Relaxed structures: LiFeO2

In LiFeO2, every O atom was replaced by S or Se. Each began in the structure of LiFeO2, and the atoms and the lattice relaxed within its symmetry.

LiFeO2 (I41/amd), spin-polarized, relaxed in PBEsol (VASP):
{"group": "I4_1/amd", "origin": 2, "cell": {"a": 3.988, "c": 8.126}, "sites": [["Fe", "4a", 0, 0.25, 0.875], ["Li", "4b", 0, 0.25, 0.375], ["O", "8e", 0, 0.25, 0.1136]]}
